Relaxed structures: Sc2Sb2SeTe5

Sheets with different numbers of (001) layers were taken from layered Sc2Sb2SeTe5, stacked as in the bulk. Indices refer to the conventional cell of the ordered crystal (Cm). Each sheet stands free in vacuum, and its atoms and in-plane lattice relaxed.

A sheet of Sc2Sb2SeTe5 (Cm), 1 layer, relaxed in PBE+D3(BJ) (VASP):
10
Lattice="3.8994 0 0 -1.9497 6.8963 0 0 0 20.2735" pbc="T T F"
Te 1.95 0.829 6.452
Te 1.95 4.893 6.59
Sb 0 3.179 7.815
Sc 0 0.299 8.533
Te 0 5.284 9.897
Se 1.95 1.49 10.429
Sc 1.95 6.715 11.849
Sb 1.95 3.677 12.29
Te 0 2.108 13.68
Te 0 6.008 13.826

A sheet of Sc2Sb2SeTe5 (Cm), 2 layers, relaxed in PBE+D3(BJ) (VASP):
20
Lattice="3.8999 0 0 -1.95 6.9228 0 0 0 30.5347" pbc="T T F"
Te 1.95 0.832 6.449
Te 1.95 4.918 6.573
Sb 0 3.193 7.787
Sc 0 0.295 8.531
Te 0 5.299 9.889
Se 1.95 1.488 10.405
Sc 1.95 6.798 11.861
Sb 1.95 3.709 12.213
Te 0 2.208 13.672
Te 0 5.998 13.767
Te 1.95 1.204 16.76
Te 1.95 5.133 16.863
Sb 0 3.497 18.16
Sc 0 0.582 18.773
Te 0 5.65 20.186
Se 1.95 1.834 20.7
Sc 0 0.163 22.114
Sb 1.95 4.028 22.578
Te 0 2.448 23.958
Te 0 6.374 24.097
